Crystal record: Ta2Nb4C3 (P3m1)

The starting structure is that of Nb2C (P-3m1), with 1/3 of the Nb replaced by Ta in one ordered arrangement.

How was it computed?
We optimised the atoms and lattice with plane-wave r2SCAN in our DFT code, keeping the symmetry. For comparison we relaxed it with PBEsol (our DFT code).

Computing times, on virtual CPUs of a shared AMD EPYC server
Method | k-points | One run
r2SCAN (our DFT code) | 13×13×2 | 49 s on 1 CPU
PBEsol (our DFT code) | 13×13×2 | 29 s on 1 CPU
r2SCAN-L (VASP) | 13×13×2 | not given
r2SCAN+SOC (our DFT code) | 13×13×2 | 1.7 min on 1 CPU
One run is the wall time to compute the 9-atom cell from scratch, at fixed geometry with those k-points, plus any analysis of its bands, orbitals and charges, which differs between methods.

The formation energy's elemental references include diamond-cubic C. The resistivity is only the part that phonons cause in a perfect, ordered crystal, by the Boltzmann equation with harmonic phonons and no thermal expansion. In tests, half of 74 compounds measured 1.1 to 2 times r2SCAN's value, or 1.2 to 2.1 times PBEsol's, in part from their defects. A quarter measured more, carbides often several times as much, and a few about a third less than was computed. Spin-orbit coupling is left out, and can matter with Ta: in tests with Ta, W, Re, Ir and Pt, leaving it out put the resistivity 4 to 36% low. The mean over directions is the inverse of the mean conductivity, and is near a polycrystal's value.

Where are the atoms?
Trigonal, P3m1 (No. 156), with a = 3.125 Å, c = 14.914 Å
C 1b (1/3, 2/3, 0.0006), 1b (1/3, 2/3, 0.3326), 1b (1/3, 2/3, 0.6654)
Nb 1c (2/3, 1/3, 0.0845), 1c (2/3, 1/3, 0.4173), 1a (0, 0, 0.9170), 1c (2/3, 1/3, 0.7501)
Ta 1a (0, 0, 0.2499), 1a (0, 0, 0.5826)

What is known of its stability?
At 0 K, r2SCAN finds no imaginary vibration in a supercell of 450 atoms.

What does the calculation predict?
Property | Method and value
Formation energy (eV/atom) | r2SCAN gives −0.659, PBEsol gives −0.591
Volume per atom (Å³) | r2SCAN gives 14.02, PBEsol gives 13.75
Resistivity from phonons at 300 K (mean over directions), in μΩ cm | r2SCAN gives 20.6, PBEsol gives 28.0
Bulk modulus (GPa) | PBEsol gives 246

It has no band gap in r2SCAN, and the states at the Fermi level are mainly Nb d and Ta d.